Mo2Ru3RhSi2 (I4mm)

This crystal was modelled from MoRu2Si (P4/mmm) by replacing 25% of the Ru by Rh in an ordered pattern.

Method
Our DFT code relaxed the cell in r2SCAN, with our DFT code's soft PAW datasets, plane waves to 500 eV, Gaussian smearing of 0.1 eV. A copy was also relaxed with PBEsol (our DFT code) and the machine-learned potential PET-OMat-S.

Computing times, on virtual CPUs of a shared Intel Xeon server
Method | k-points | One run
r2SCAN (our DFT code) | 9×9×9 | 1.8 min on 1 CPU
PBEsol (our DFT code) | 9×9×9 | 55 s on 1 CPU
MS-PBEl (VASP) | 9×9×9 | not given
r2SCAN+SOC (our DFT code) | 9×9×9 | 2.3 min on 2 CPUs
PET-OMat-S | n/a | under 1 s on 1 CPU
One run is the wall time to compute the 8-atom cell from scratch, at fixed geometry with those k-points, plus any analysis of its bands, orbitals and charges, which differs between methods.

The density of states is a broadened average over interpolated bands, and can be 20% or more from the value at the Fermi level itself.

Structure
data_Mo2Ru3RhSi2
_symmetry_space_group_name_H-M 'I4mm'
_symmetry_Int_Tables_number 107
_cell_length_a 4.006
_cell_length_b 4.006
_cell_length_c 13.398
_cell_angle_alpha 90
_cell_angle_beta 90
_cell_angle_gamma 90
loop_
_atom_site_label
_atom_site_fract_x
_atom_site_fract_y
_atom_site_fract_z
Si1 0 0.5 0.2514
Mo1 0 0.5 0.4974
Rh1 0 0 0.144
Ru1 0 0 0.641
Ru2 0 0 0.3591
Ru3 0 0 0.8584

Stability
At 0 K, r2SCAN finds no imaginary vibration at the zone centre.

Properties
Formation energy (eV/atom): r2SCAN gives −0.428, PBEsol gives −0.452, PET-OMat-S gives −0.399
Volume per atom (Å³): r2SCAN gives 13.43, PBEsol gives 13.29, PET-OMat-S gives 13.69
Bulk modulus (GPa): PBEsol gives 293, PET-OMat-S gives 255
Density of states within 0.4 eV of E_F (states/eV per atom): r2SCAN gives 0.45, PBEsol gives 0.50
Shear modulus (GPa): PBEsol gives 153, PET-OMat-S gives 130
Debye temperature from elasticity (K): PBEsol gives 541, PET-OMat-S gives 503

It has no band gap in r2SCAN, and the states at the Fermi level are mainly Ru d and Mo d.